Crystal record: Ag3In4 (Amm2)

The starting structure is that of In (Im-3m), with 3/7 of the In replaced by Ag in one ordered arrangement.

Structure relaxed by PBEsol in a DFT program. Relaxed separately: the machine-learned potential PET-OMat-S.

Computing times, on virtual CPUs of a shared Intel Xeon (Granite Rapids) server
Method | k-points | One run
PBEsol | 10×8×8 | 2.8 min on 2 CPUs
r2SCAN | 10×8×8 | 1.8 min on 2 CPUs
PET-OMat-S | n/a | under 1 s on 1 CPU
One run is the wall time to compute the 7-atom cell from scratch, at fixed geometry with those k-points, plus any analysis of its bands, orbitals and charges, which differs between methods.

The density of states is a broadened average over interpolated bands, and can be 20% or more from the value at the Fermi level itself.

The crystal is orthorhombic (Amm2). Its primitive cell in extended XYZ format, in Å:
7
Lattice="0.144 0 -3.3625 0 -4.6597 0 -9.3856 2.3298 -0.402" pbc="T T T"
Ag -8.968 -2.33 -3.271
Ag -6.719 -2.33 -1.491
Ag -1.387 -2.33 -2.947
In -3.944 -2.33 -1.372
In -8.406 0 -1.563
In -5.486 0 -3.122
In -2.057 0 -1.291

At 0 K, PBEsol finds no imaginary vibration at the zone centre, though PET-OMat-S finds a vibration that is very soft or unstable.

Property | Method and value
Formation energy (eV/atom) | PBEsol gives −0.008, PET-OMat-S gives −0.008
Bulk modulus (GPa) | PBEsol gives 65, PET-OMat-S gives 47
Density of states within 0.4 eV of E_F (states/eV per atom) | PBEsol gives 0.34
Shear modulus (GPa) | PBEsol gives 13, PET-OMat-S gives 8